Y2Ag2Mn3O10 (I4/mmm)

The starting structure is that of Na2Sm2Ti3O10 (I4/mmm), with Ti replaced by Mn, Sm replaced by Y, and Na replaced by Ag.

VASP relaxed the atoms and the lattice in PBE+U, with PBE PAW potentials (O, Mn_pv, Y_sv, Ag), a 520 eV cutoff, Gaussian smearing of 0.05 eV, U = 3.9 eV on Mn d and 6×6×6 k-points along the computed cell's own vectors. r2SCAN was run once at that geometry, with no U, from the same starting spins. The spins are collinear and spin–orbit coupling is left out, so no moment has an orbital part. An atom's moment is the part within a sphere round it, so the atoms' moments needn't add up to the cell's. In a test, such moments on V to Ni lay typically 0.2 to 0.4 μB from measured ordered moments. In a test, a search of spin orders like the one below ended with antiparallel spins for three in four known antiferromagnets, and with parallel ones for seven in eight ferromagnets.

Computing times, on virtual CPUs of a shared Intel Xeon server
Method | k-points | Work | Runs | Total CPU time
PBE+U (VASP) | 6×6×6 | 1 cell of 17 atoms, relaxed | 5 | 3.7 h
r2SCAN (VASP) | 6×6×6 | 1 cell of 17 atoms, fixed geometry | 1 | 47 min
A total includes any relaxation, mostly from another method's geometry, and further runs for band edges, spin states, other properties or references, whose cells and meshes can differ.

A machine-learned potential finds that the relaxed structure, once disturbed, distorts and gains about 70 meV per atom or more. In a metal, r2SCAN tends to overstate moments. The PBE+U formation energy is against the pure elements, each relaxed by the same method but with no U on Mn. It includes the fitted corrections of Wang et al. (2021) that the Materials Project uses: −0.687 eV for each O and −1.668 eV for each Mn. In a test on known compounds, such values lay typically 0.05 eV per atom from measured enthalpies, and over 0.18 in one case of ten. It doesn't show whether the crystal is stable against other compounds.

The crystal is tetragonal, I4/mmm (No. 139), with a = 3.741 Å, c = 28.401 Å. These and the sites are of the conventional cell, and the computed one has 17 atoms.

Element | Site | Position | Spin moment in PBE+U (μB) | Spin moment in r2SCAN (μB)
O | 8g | 0, 1/2, 0.1265 | −0.06 | 0.00
O | 4e | 0, 0, 0.2042 | −0.12 | 0.02
O | 4c | 0, 1/2, 0 | −0.01 | 0.04
O | 4e | 0, 0, 0.0662 | −0.04 | 0.01
Mn | 4e | 0, 0, 0.1401 | 3.18 | 2.86
Mn | 2a | 0, 0, 0 | 3.10 | 2.86
Y | 4e | 0, 0, 0.4272 | 0.04 | 0.03
Ag | 4e | 0, 0, 0.2859 | −0.06 | −0.03

Net spin moment of the 17-atom cell: PBE+U gives 9.00 μB, r2SCAN gives 9.00 μB
Formation energy: PBE+U gives −2.074 eV/atom
Volume: PBE+U gives 11.69 Å³ per atom

In PBE+U the state given has parallel spins, and no gap or one of under 0.1 eV. Its spins started with sizes of 5 μB on Mn. The crystal was first relaxed from a start with parallel spins, and two other patterns of signs were then tried at that geometry. The first state is the one given. The nearest other had antiparallel spins that don't cancel, with a net moment of 2.70 μB for this cell, and lay 12 meV per atom of Mn above it. An order that wasn't tried may lie lower. The relaxation kept the symmetry of the atoms and their starting spins. Any distortions of under 0.02 Å were then averaged out.